Relaxed structures: AlInAs2

The amount of Si in AlInAs2 was varied, by putting it in place of one As atom in cells of 32, 16 and 8 atoms. In each cell the atoms and the lattice relaxed.

Si substituting for As in AlInAs2 (P-4m2), 6.25% Si, relaxed in PBE (GPAW):
{"group": "Fmm2", "cell": {"a": 16.776, "b": 16.781, "c": 11.938}, "sites": [["Al", "8c", 0, 0.1241, 0.8768], ["Al", "8c", 0, 0.1247, 0.3751], ["Al", "16e", 0.2499, 0.1245, 0.8753], ["As", "4a", 0, 0, 0.4903], ["As", "8b", 0.25, 0.25, 0.4892], ["As", "8c", 0, 0.2496, 0.4896], ["As", "8d", 0.2493, 0, 0.9909], ["As", "16e", 0.1251, 0.1257, 0.7604], ["As", "16e", 0.1251, 0.124, 0.2606], ["In", "8d", 0.1197, 0, 0.1214], ["In", "8d", 0.1253, 0, 0.6262], ["In", "16e", 0.1251, 0.2491, 0.125], ["Si", "4a", 0, 0, 0.9863]]}

Si substituting for As in AlInAs2 (P-4m2), 12.5% Si, relaxed in PBE (GPAW):
16
Lattice="0 5.9385 5.9385 0 5.8703 -5.8703 -6.0207 -5.9044 -0.0341" pbc="T T T"
As -0.099 2.935 -2.935
As -2.889 5.897 -2.906
In -4.497 1.472 -1.472
Al -1.493 4.415 -1.455
Si -0.205 0 0
As -2.889 2.964 0.027
As -0.118 5.904 0.034
As -2.889 8.845 0.042
In -4.53 4.508 1.431
In -4.497 -1.472 1.472
Al -1.489 1.484 1.484
Al -1.493 7.393 1.523
As -0.129 2.969 2.969
As -2.889 5.912 2.974
In -4.53 1.431 4.508
Al -1.489 4.454 4.454

Si substituting for As in AlInAs2 (P-4m2), 25% Si, relaxed in PBE (GPAW):
8
Lattice="0 5.8279 0.1718 0 -0.1718 -5.8279 -6.1663 2.9998 2.9998" pbc="T T T"
Al -1.506 1.315 -4.341
As -0.164 2.828 -2.828
As -2.983 5.742 -2.742
Al -1.506 4.341 -1.315
In -4.573 7.29 -1.29
As -2.983 2.914 0.086
Si -0.211 5.828 0.172
In -4.573 4.366 1.634
